Relaxed structures: Au5In

In Au5In, every Au atom was replaced by Pd or Ag. Each began in the structure of Au5In, and the atoms and the lattice relaxed within its symmetry.

Au5In (P4/mmm), relaxed in r2SCAN+SOC (our DFT code):
{"group": "P4/mmm", "cell": {"a": 3.584, "c": 8.522}, "sites": [["Au", "1a", 0, 0, 0], ["Au", "2g", 0, 0, 0.3315], ["Au", "2h", 0.5, 0.5, 0.1653], ["In", "1d", 0.5, 0.5, 0.5]]}

Au5In (P4/mmm), relaxed in OFR2 (VASP):
{"group": "P4/mmm", "cell": {"a": 3.569, "c": 8.507}, "sites": [["Au", "1a", 0, 0, 0], ["Au", "2g", 0, 0, 0.3313], ["Au", "2h", 0.5, 0.5, 0.1652], ["In", "1d", 0.5, 0.5, 0.5]]}

Pd5In (P4/mmm), unstable to distortion according to a learned potential, relaxed in PBEsol (our DFT code):
{"group": "P4/mmm", "cell": {"a": 3.269, "c": 8.65}, "sites": [["In", "1d", 0.5, 0.5, 0.5], ["Pd", "1a", 0, 0, 0], ["Pd", "2g", 0, 0, 0.3294], ["Pd", "2h", 0.5, 0.5, 0.1598]]}

Pd5In (P4/mmm), unstable to distortion according to a learned potential, relaxed in r2SCAN+SOC (our DFT code):
{"group": "P4/mmm", "cell": {"a": 3.296, "c": 8.709}, "sites": [["In", "1d", 0.5, 0.5, 0.5], ["Pd", "1a", 0, 0, 0], ["Pd", "2g", 0, 0, 0.3307], ["Pd", "2h", 0.5, 0.5, 0.1603]]}

Pd5In (P4/mmm), unstable to distortion according to a learned potential, relaxed in OFR2 (VASP):
{"group": "P4/mmm", "cell": {"a": 3.279, "c": 8.64}, "sites": [["In", "1d", 0.5, 0.5, 0.5], ["Pd", "1a", 0, 0, 0], ["Pd", "2g", 0, 0, 0.3296], ["Pd", "2h", 0.5, 0.5, 0.1598]]}

Pd5In (P4/mmm), unstable to distortion according to a learned potential, relaxed in HSE06 (our DFT code):
{"group": "P4/mmm", "cell": {"a": 3.334, "c": 8.537}, "sites": [["In", "1d", 0.5, 0.5, 0.5], ["Pd", "1a", 0, 0, 0], ["Pd", "2g", 0, 0, 0.3323], ["Pd", "2h", 0.5, 0.5, 0.1623]]}

Ag5In (P4/mmm), unstable to distortion according to a learned potential, relaxed in PBEsol (our DFT code):
{"group": "P4/mmm", "cell": {"a": 3.394, "c": 9.168}, "sites": [["Ag", "1a", 0, 0, 0], ["Ag", "2g", 0, 0, 0.323], ["Ag", "2h", 0.5, 0.5, 0.161], ["In", "1d", 0.5, 0.5, 0.5]]}

Ag5In (P4/mmm), unstable to distortion according to a learned potential, relaxed in r2SCAN+SOC (our DFT code):
{"group": "P4/mmm", "cell": {"a": 3.435, "c": 9.261}, "sites": [["Ag", "1a", 0, 0, 0], ["Ag", "2g", 0, 0, 0.3228], ["Ag", "2h", 0.5, 0.5, 0.161], ["In", "1d", 0.5, 0.5, 0.5]]}

Ag5In (P4/mmm), unstable to distortion according to a learned potential, relaxed in OFR2 (VASP):
{"group": "P4/mmm", "cell": {"a": 3.409, "c": 9.158}, "sites": [["Ag", "1a", 0, 0, 0], ["Ag", "2g", 0, 0, 0.3229], ["Ag", "2h", 0.5, 0.5, 0.1611], ["In", "1d", 0.5, 0.5, 0.5]]}

Ag5In (P4/mmm), unstable to distortion according to a learned potential, relaxed in HSE06 (our DFT code):
{"group": "P4/mmm", "cell": {"a": 3.391, "c": 9.688}, "sites": [["Ag", "1a", 0, 0, 0], ["Ag", "2g", 0, 0, 0.3222], ["Ag", "2h", 0.5, 0.5, 0.1607], ["In", "1d", 0.5, 0.5, 0.5]]}

Pd5In (P4/mmm), held on the lattice of Au5In, relaxed in r2SCAN (our DFT code):
{"group": "P4/mmm", "cell": {"a": 3.595, "c": 8.559}, "sites": [["In", "1d", 0.5, 0.5, 0.5], ["Pd", "1a", 0, 0, 0], ["Pd", "2g", 0, 0, 0.3317], ["Pd", "2h", 0.5, 0.5, 0.1641]]}

Pd5In (P4/mmm), held on the lattice of Au5In, relaxed in PBEsol (our DFT code):
{"group": "P4/mmm", "cell": {"a": 3.544, "c": 8.538}, "sites": [["In", "1d", 0.5, 0.5, 0.5], ["Pd", "1a", 0, 0, 0], ["Pd", "2g", 0, 0, 0.3296], ["Pd", "2h", 0.5, 0.5, 0.1623]]}

Pd5In (P4/mmm), held on the lattice of Au5In, relaxed in r2SCAN+SOC (our DFT code):
{"group": "P4/mmm", "cell": {"a": 3.584, "c": 8.523}, "sites": [["In", "1d", 0.5, 0.5, 0.5], ["Pd", "1a", 0, 0, 0], ["Pd", "2g", 0, 0, 0.3315], ["Pd", "2h", 0.5, 0.5, 0.1641]]}

Pd5In (P4/mmm), held on the lattice of Au5In, relaxed in OFR2 (VASP):
{"group": "P4/mmm", "cell": {"a": 3.569, "c": 8.507}, "sites": [["In", "1d", 0.5, 0.5, 0.5], ["Pd", "1a", 0, 0, 0], ["Pd", "2g", 0, 0, 0.3302], ["Pd", "2h", 0.5, 0.5, 0.163]]}

Pd5In (P4/mmm), held on the lattice of Au5In, relaxed in HSE06 (our DFT code):
{"group": "P4/mmm", "cell": {"a": 3.637, "c": 8.427}, "sites": [["In", "1d", 0.5, 0.5, 0.5], ["Pd", "1a", 0, 0, 0], ["Pd", "2g", 0, 0, 0.3321], ["Pd", "2h", 0.5, 0.5, 0.1692]]}
